Computed properties of MgZnPbVO6 (R3)

MgZnPbVO6 was modelled from Mg2PbMnO6 (R3) by replacing 50% of the Mg by Zn in an ordered pattern, then replacing Mn by V.

We optimised the atoms and lattice with plane-wave r2SCAN in VASP, keeping the symmetry. For comparison we relaxed it with the machine-learned potential PET-OMat-S.

Computing times, on virtual CPUs of a shared Intel Xeon server
Method | k-points | One run
r2SCAN (VASP) | 7×7×7 | not given
r2SCAN (GPAW) | 7×7×7 | 5.3 min on 8 CPUs
r2SCAN+rVV10 (VASP) | 7×7×7 | not given
HLE17 (VASP) | 7×7×7 | not given
PET-OMat-S | n/a | under 1 s on 1 CPU
One run is the wall time to compute the 10-atom cell from scratch, at fixed geometry with those k-points, plus any analysis of its bands, orbitals and charges, which differs between methods.

A machine-learned potential finds that this structure, once disturbed, distorts and gains at least 15 meV per atom. The density of states is a broadened average over interpolated bands, and can be 20% or more from the value at the Fermi level itself.

data_MgZnPbVO6
_symmetry_space_group_name_H-M 'R3'
_symmetry_Int_Tables_number 146
_cell_length_a 5.305
_cell_length_b 5.305
_cell_length_c 14.076
_cell_angle_alpha 90
_cell_angle_beta 90
_cell_angle_gamma 120
loop_
_atom_site_label
_atom_site_fract_x
_atom_site_fract_y
_atom_site_fract_z
O1 0.332 0.3624 0.1149
O2 0.0729 0.3782 0.2719
Zn1 0 0 0.2256
Mg1 0 0 0.7124
V1 0 0 0.5013
Pb1 0 0 0.9934

At 0 K, PET-OMat-S finds it unstable, with imaginary vibration in a supercell of 80 atoms (down to 225i cm⁻¹).

Method | Formation energy (eV/atom) | Volume per atom (Å³) | Bulk modulus (GPa) | Density of states at E_F (states/eV per atom)
r2SCAN | −2.031 | 11.44 | n/a | 0.36
PET-OMat-S | n/a | 12.19 | 89 | n/a

It has no band gap in r2SCAN, and the states at the Fermi level are mainly O p, V d and Pb s. The hybrid HSE06 in the program VASP has no result, as it failed a test of convergence.